Relaxed structures: CaZnCdTeO6

In CaZnCdTeO6, every Te atom was replaced by S, Se or W. Each began in the structure of CaZnCdTeO6, and the atoms and the lattice relaxed within its symmetry.

CaZnCdTeO6 (R3), relaxed in HSE06 (VASP):
{"group": "R3", "cell": {"a": 5.524, "c": 14.193}, "sites": [["Ca", "3a", 0, 0, 0.996], ["Cd", "3a", 0, 0, 0.7693], ["O", "9b", 0.0063, 0.2998, 0.5619], ["O", "9b", 0.0731, 0.681, 0.0705], ["Te", "3a", 0, 0, 0.4909], ["Zn", "3a", 0, 0, 0.2772]]}

CaZnCdTeO6 (R3), relaxed in r2SCAN (VASP):
{"group": "R3", "cell": {"a": 5.531, "c": 14.148}, "sites": [["Ca", "3a", 0, 0, 0.9953], ["Cd", "3a", 0, 0, 0.7683], ["O", "9b", 0.0055, 0.301, 0.5627], ["O", "9b", 0.0733, 0.6821, 0.0701], ["Te", "3a", 0, 0, 0.4913], ["Zn", "3a", 0, 0, 0.2773]]}

CaZnCdTeO6 (R3), relaxed in LDA (GPAW):
{"group": "R3", "cell": {"a": 5.439, "c": 13.921}, "sites": [["Ca", "3a", 0, 0, 0.9952], ["Cd", "3a", 0, 0, 0.7683], ["O", "9b", 0.004, 0.3034, 0.5633], ["O", "9b", 0.0705, 0.6802, 0.0696], ["Te", "3a", 0, 0, 0.4917], ["Zn", "3a", 0, 0, 0.2768]]}

CaZnCdSO6 (R3), unstable to distortion according to a learned potential, relaxed in PBEsol (VASP) (doubtful: the cells may differ in a second way, such as a distortion that only some of them made, so their differences needn't come from the stated change):
{"group": "R3", "cell": {"a": 5.338, "c": 12.968}, "sites": [["Ca", "3a", 0, 0, 0.9916], ["Cd", "3a", 0, 0, 0.7346], ["O", "9b", 0.0082, 0.2648, 0.5674], ["O", "9b", 0.0979, 0.6969, 0.0813], ["S", "3a", 0, 0, 0.4919], ["Zn", "3a", 0, 0, 0.2664]]}

CaZnCdSO6 (R3), unstable to distortion according to a learned potential, relaxed in r2SCAN (VASP) (doubtful: the cells may differ in a second way, such as a distortion that only some of them made, so their differences needn't come from the stated change):
{"group": "R3", "cell": {"a": 5.357, "c": 12.975}, "sites": [["Ca", "3a", 0, 0, 0.9916], ["Cd", "3a", 0, 0, 0.7344], ["O", "9b", 0.008, 0.2636, 0.567], ["O", "9b", 0.099, 0.6963, 0.0814], ["S", "3a", 0, 0, 0.4917], ["Zn", "3a", 0, 0, 0.268]]}

CaZnCdSO6 (R3), unstable to distortion according to a learned potential, relaxed in LDA (GPAW) (doubtful: the cells may differ in a second way, such as a distortion that only some of them made, so their differences needn't come from the stated change):
{"group": "R3", "cell": {"a": 5.262, "c": 12.837}, "sites": [["Ca", "3a", 0, 0, 0.9913], ["Cd", "3a", 0, 0, 0.7343], ["O", "9b", 0.0046, 0.2646, 0.568], ["O", "9b", 0.0953, 0.6949, 0.0816], ["S", "3a", 0, 0, 0.4919], ["Zn", "3a", 0, 0, 0.2646]]}

CaZnCdSeO6 (R3), relaxed in PBEsol (VASP) (doubtful: the cells may differ in a second way, such as a distortion that only some of them made, so their differences needn't come from the stated change):
{"group": "R3", "cell": {"a": 5.459, "c": 13.444}, "sites": [["Ca", "3a", 0, 0, 0.9909], ["Cd", "3a", 0, 0, 0.7305], ["O", "9b", 0.0005, 0.2752, 0.571], ["O", "9b", 0.0848, 0.6938, 0.0775], ["Se", "3a", 0, 0, 0.493], ["Zn", "3a", 0, 0, 0.271]]}

CaZnCdSeO6 (R3), relaxed in r2SCAN (VASP) (doubtful: the cells may differ in a second way, such as a distortion that only some of them made, so their differences needn't come from the stated change):
{"group": "R3", "cell": {"a": 5.469, "c": 13.446}, "sites": [["Ca", "3a", 0, 0, 0.9909], ["Cd", "3a", 0, 0, 0.7303], ["O", "9b", 0.0001, 0.2732, 0.5706], ["O", "9b", 0.0862, 0.6937, 0.0782], ["Se", "3a", 0, 0, 0.4928], ["Zn", "3a", 0, 0, 0.2703]]}

CaZnCdSeO6 (R3), relaxed in LDA (GPAW) (doubtful: the cells may differ in a second way, such as a distortion that only some of them made, so their differences needn't come from the stated change):
{"group": "R3", "cell": {"a": 5.379, "c": 13.299}, "sites": [["Ca", "3a", 0, 0, 0.0094], ["Cd", "3a", 0, 0, 0.2699], ["O", "9b", 0.0027, 0.2776, 0.4284], ["O", "9b", 0.0258, 0.749, 0.5889], ["Se", "3a", 0, 0, 0.507], ["Zn", "3a", 0, 0, 0.7311]]}

CaZnCdWO6 (R3), relaxed in PBEsol (VASP):
{"group": "R3", "cell": {"a": 5.439, "c": 14.654}, "sites": [["Ca", "3a", 0, 0, 0.9857], ["Cd", "3a", 0, 0, 0.7062], ["O", "9b", 0.0575, 0.7048, 0.0939], ["O", "9b", 0.0605, 0.3763, 0.2474], ["W", "3a", 0, 0, 0.4913], ["Zn", "3a", 0, 0, 0.2237]]}

CaZnCdWO6 (R3), relaxed in r2SCAN (VASP):
{"group": "R3", "cell": {"a": 5.45, "c": 14.725}, "sites": [["Ca", "3a", 0, 0, 0.0145], ["Cd", "3a", 0, 0, 0.2934], ["O", "9b", 0.0189, 0.2906, 0.4193], ["O", "9b", 0.0192, 0.6275, 0.2385], ["W", "3a", 0, 0, 0.5081], ["Zn", "3a", 0, 0, 0.7799]]}

CaZnCdWO6 (R3), relaxed in LDA (GPAW):
{"group": "R3", "cell": {"a": 5.368, "c": 14.417}, "sites": [["Ca", "3a", 0, 0, 0.0145], ["Cd", "3a", 0, 0, 0.2946], ["O", "9b", 0.02, 0.2918, 0.4191], ["O", "9b", 0.0209, 0.6313, 0.2403], ["W", "3a", 0, 0, 0.5103], ["Zn", "3a", 0, 0, 0.7714]]}

CaZnCdSeO6 (R3), held on the lattice of CaZnCdTeO6, relaxed in HSE06 (VASP):
{"group": "R3", "cell": {"a": 5.523, "c": 14.195}, "sites": [["Ca", "3a", 0, 0, 0.0008], ["Cd", "3a", 0, 0, 0.2251], ["O", "9b", 0.013, 0.7504, 0.5939], ["O", "9b", 0.0599, 0.3834, 0.1097], ["Se", "3a", 0, 0, 0.5119], ["Zn", "3a", 0, 0, 0.7205]]}

CaZnCdSeO6 (R3), held on the lattice of CaZnCdTeO6, relaxed in PBEsol (VASP):
{"group": "R3", "cell": {"a": 5.521, "c": 14.173}, "sites": [["Ca", "3a", 0, 0, 0.9984], ["Cd", "3a", 0, 0, 0.775], ["O", "9b", 0.0096, 0.2882, 0.5584], ["O", "9b", 0.0812, 0.68, 0.0716], ["Se", "3a", 0, 0, 0.4885], ["Zn", "3a", 0, 0, 0.2788]]}

CaZnCdSeO6 (R3), held on the lattice of CaZnCdTeO6, relaxed in r2SCAN (VASP):
{"group": "R3", "cell": {"a": 5.531, "c": 14.145}, "sites": [["Ca", "3a", 0, 0, 0.0025], ["Cd", "3a", 0, 0, 0.2273], ["O", "9b", 0.0148, 0.75, 0.5942], ["O", "9b", 0.0572, 0.3813, 0.1081], ["Se", "3a", 0, 0, 0.5113], ["Zn", "3a", 0, 0, 0.7214]]}

CaZnCdSeO6 (R3), held on the lattice of CaZnCdTeO6, relaxed in LDA (GPAW):
{"group": "R3", "cell": {"a": 5.439, "c": 13.921}, "sites": [["Ca", "3a", 0, 0, 0.0031], ["Cd", "3a", 0, 0, 0.228], ["O", "9b", 0.0128, 0.7464, 0.5948], ["O", "9b", 0.0518, 0.3783, 0.1069], ["Se", "3a", 0, 0, 0.5108], ["Zn", "3a", 0, 0, 0.7224]]}
